Relaxed structures: SnCu

One point defect at a time was put into SnCu: Cu vacancy; Sn vacancy; O interstitial. The perfect cell has 32 atoms. Its lattice was held, and the atoms relaxed.

SnCu (P63/mmc), relaxed in LDA (VASP):
{"group": "P6_3/mmc", "cell": {"a": 4.077, "c": 4.936}, "sites": [["Cu", "2a", 0, 0, 0], ["Sn", "2d", "1/3", "2/3", 0.75]]}

A neutral Cu vacancy in SnCu (P63/mmc), 32-atom cell, relaxed in LDA (VASP):
{"group": "P-3m1", "cell": {"a": 8.154, "c": 9.873}, "sites": [["Cu", "1b", 0, 0, 0.5], ["Cu", "2c", 0, 0, 0.2489], ["Cu", "3e", 0, 0.5, 0], ["Cu", "3f", 0, 0.5, 0.5], ["Cu", "6i", 0.0019, 0.5009, 0.2494], ["Sn", "2d", "1/3", "2/3", 0.3707], ["Sn", "2d", "1/3", "2/3", 0.8745], ["Sn", "6i", 0.1615, 0.323, 0.1203], ["Sn", "6i", 0.1665, 0.333, 0.6254]]}

A neutral Sn vacancy in SnCu (P63/mmc), 32-atom cell, relaxed in LDA (VASP):
{"group": "P-6m2", "cell": {"a": 8.154, "c": 9.873}, "sites": [["Cu", "2h", "1/3", "2/3", 0.1241], ["Cu", "2h", "1/3", "2/3", 0.3711], ["Cu", "6n", 0.3292, 0.1646, 0.3754], ["Cu", "6n", 0.3413, 0.1706, 0.1248], ["Sn", "1b", 0, 0, 0.5], ["Sn", "2i", "2/3", "1/3", 0.2583], ["Sn", "3j", 0.5004, 0.0008, 0], ["Sn", "3k", 0.0035, 0.5018, 0.5], ["Sn", "6n", 0.1643, 0.3286, 0.2426]]}

A neutral O interstitial in SnCu (P63/mmc), 32-atom cell, relaxed in LDA (VASP):
33
Lattice="8.154 0 0 -4.077 7.0615 0 0 0 9.8725" pbc="T T T"
Cu -1.977 3.579 0.034
Sn 0.053 2.334 1.225
Sn 4.148 2.334 1.225
Sn 2.1 5.829 1.226
Sn -1.977 5.773 1.598
Cu 6.177 3.402 2.498
Cu 2.1 3.486 2.451
Cu 0.125 7.048 2.489
Cu 4.076 7.048 2.489
Sn 2.1 1.153 3.675
Sn 0.113 4.675 3.734
Sn 4.087 4.675 3.734
Sn 6.177 1.165 3.754
Cu 0.074 0.013 4.935
Cu 4.126 0.013 4.935
Cu 2.1 3.478 4.943
Cu -1.977 3.596 4.933
Sn 2.1 5.919 6.116
Sn 0.017 2.401 6.156
Sn 4.183 2.401 6.156
Sn -1.977 5.928 6.209
Cu 0.004 0.03 7.38
Cu 4.197 0.03 7.38
Cu -1.977 3.585 7.428
Cu 2.1 3.673 7.365
Sn 2.1 1.321 8.36
Sn 6.177 1.232 8.643
Sn 0.074 4.725 8.644
Sn 4.126 4.725 8.644
O -1.977 6.874 9.758
Cu 0.01 -0.001 9.868
Cu 4.19 -0.001 9.868
Cu 2.1 3.477 9.851
